Relaxed structures: TaVO5

Biaxial strain was applied to TaVO5 in the (100) plane. Positive strain is tensile. Indices refer to the conventional cell of the ordered crystal (Pmn21). The atoms and the rest of the lattice relaxed, so that the only stress is the imposed one.

TaVO5 (Pmn21), -3% biaxial strain in the (100) plane, relaxed in PBE:
{"group": "Pmn2_1", "cell": {"a": 3.847, "b": 3.861, "c": 12.104}, "sites": [["O", "2a", 0, 0.0079, 0.3133], ["O", "2a", 0, 0.0133, 0.6765], ["O", "2a", 0, 0.4798, 0.8571], ["O", "2a", 0, 0.4926, 0.1527], ["O", "2a", 0, 0.9907, 0.008], ["Ta", "2a", 0, 0.9585, 0.8461], ["V", "2a", 0, 0.9074, 0.1463]]}

TaVO5 (Pmn21), -1.5% biaxial strain in the (100) plane, relaxed in PBE:
{"group": "Pmn2_1", "cell": {"a": 3.8, "b": 3.921, "c": 12.292}, "sites": [["O", "2a", 0, 0.0076, 0.3117], ["O", "2a", 0, 0.0101, 0.6785], ["O", "2a", 0, 0.4795, 0.8566], ["O", "2a", 0, 0.4992, 0.1509], ["O", "2a", 0, 0.9904, 0.0079], ["Ta", "2a", 0, 0.9486, 0.8487], ["V", "2a", 0, 0.9071, 0.1457]]}

TaVO5 (Pmn21), +1.5% biaxial strain in the (100) plane, relaxed in PBE:
{"group": "Pmn2_1", "cell": {"a": 3.713, "b": 4.04, "c": 12.666}, "sites": [["O", "2a", 0, 0.0022, 0.3098], ["O", "2a", 0, 0.0035, 0.6808], ["O", "2a", 0, 0.4866, 0.8576], ["O", "2a", 0, 0.5133, 0.1475], ["O", "2a", 0, 0.9899, 0.0075], ["Ta", "2a", 0, 0.9369, 0.853], ["V", "2a", 0, 0.9081, 0.1438]]}

TaVO5 (Pmn21), +3% biaxial strain in the (100) plane, relaxed in PBE:
{"group": "Pmn2_1", "cell": {"a": 3.672, "b": 4.1, "c": 12.853}, "sites": [["O", "2a", 0, 0.4931, 0.8585], ["O", "2a", 0, 0.5211, 0.1459], ["O", "2a", 0, 0.9906, 0.0072], ["O", "2a", 0, 0.9971, 0.3097], ["O", "2a", 0, 0.9994, 0.6809], ["Ta", "2a", 0, 0.9345, 0.8551], ["V", "2a", 0, 0.9097, 0.1427]]}

TaVO5 (Pmn21), +3% biaxial strain in the (100) plane, other dimensions held, relaxed in PBE:
{"group": "Pmn2_1", "cell": {"a": 3.756, "b": 4.1, "c": 12.853}, "sites": [["O", "2a", 0, 0.0022, 0.3113], ["O", "2a", 0, 0.4949, 0.8574], ["O", "2a", 0, 0.5257, 0.1468], ["O", "2a", 0, 0.992, 0.0075], ["O", "2a", 0, 0.9998, 0.6823], ["Ta", "2a", 0, 0.9363, 0.8522], ["V", "2a", 0, 0.9144, 0.1425]]}
